Tetragonal RuNi2Al3 from first principles

This crystal was modelled from RuCo2Al3 (P4/mmm) by replacing Co by Ni.

Method
Our DFT code relaxed the cell in r2SCAN, with our DFT code's soft PAW datasets, plane waves to 500 eV, Gaussian smearing of 0.1 eV. A copy was also relaxed with the hybrid HSE06 (our DFT code).

Computing times, on virtual CPUs of a shared AMD EPYC server
Method | k-points | One run
r2SCAN (our DFT code) | 12×12×4 | 29 s on 1 CPU
r2SCAN+rVV10+SOC (our DFT code) | 12×12×4 | 55 s on 4 CPUs
MS1 (VASP) | 12×12×4 | not given
HSE06 (our DFT code) | 10×10×3 | 45 s on 2 CPUs
One run is the wall time to compute the 6-atom cell from scratch, at fixed geometry with those k-points, plus any analysis of its bands, orbitals and charges, which differs between methods.

The properties listed below are for a state with no moment on Ni. The plasma energy is the unscreened one, from the bands' slopes on the Fermi surface, which was sampled on a fine grid of its own, and not on the k-mesh. It is not the plasmon's energy, which is shifted by transitions between bands. Among metals that have been measured, Drude fits to optical data mostly come within 10% of such values for simple and noble metals. They are up to about 40% lower for transition metals and their compounds, and lower still for strongly correlated ones. The mean over directions is a root mean square, and can be far from the value in any one direction: here the values in the basal plane and along c differ by a factor of up to 1.6. The resistivity is only the part that phonons cause in a perfect, ordered crystal, by the Boltzmann equation with harmonic phonons and no thermal expansion. In tests, half of 74 compounds measured 1.1 to 2 times r2SCAN's value, or 1.2 to 2.1 times PBEsol's, in part from their defects. A quarter measured more, carbides often several times as much, and a few about a third less than was computed. The mean over directions is the inverse of the mean conductivity, and is near a polycrystal's value. HSE06 tends to make a metal's bands too wide and its moments too large, so a GGA is often nearer to measurement.

Structure
data_RuNi2Al3
_symmetry_space_group_name_H-M 'P4/mmm'
_symmetry_Int_Tables_number 123
_cell_length_a 2.968
_cell_length_b 2.968
_cell_length_c 8.393
_cell_angle_alpha 90
_cell_angle_beta 90
_cell_angle_gamma 90
loop_
_atom_site_label
_atom_site_fract_x
_atom_site_fract_y
_atom_site_fract_z
Al1 0.5 0.5 0.5
Al2 0.5 0.5 0.169
Ni1 0 0 0.341
Ru1 0 0 0

Properties
Property | Method and value
Formation energy (eV/atom) | r2SCAN gives −0.714, HSE06 gives −0.804
Volume per atom (Å³) | r2SCAN gives 12.32, HSE06 gives 12.29
Resistivity from phonons at 300 K (mean over directions), in μΩ cm | r2SCAN gives 9.04
Drude plasma energy (mean over directions), in eV | r2SCAN gives 5.28

It has no band gap in r2SCAN, and the states at the Fermi level are mainly Ni d and Ru d. It has none in HSE06 either.

Stability
At 0 K, r2SCAN finds no imaginary vibration in a supercell of 300 atoms.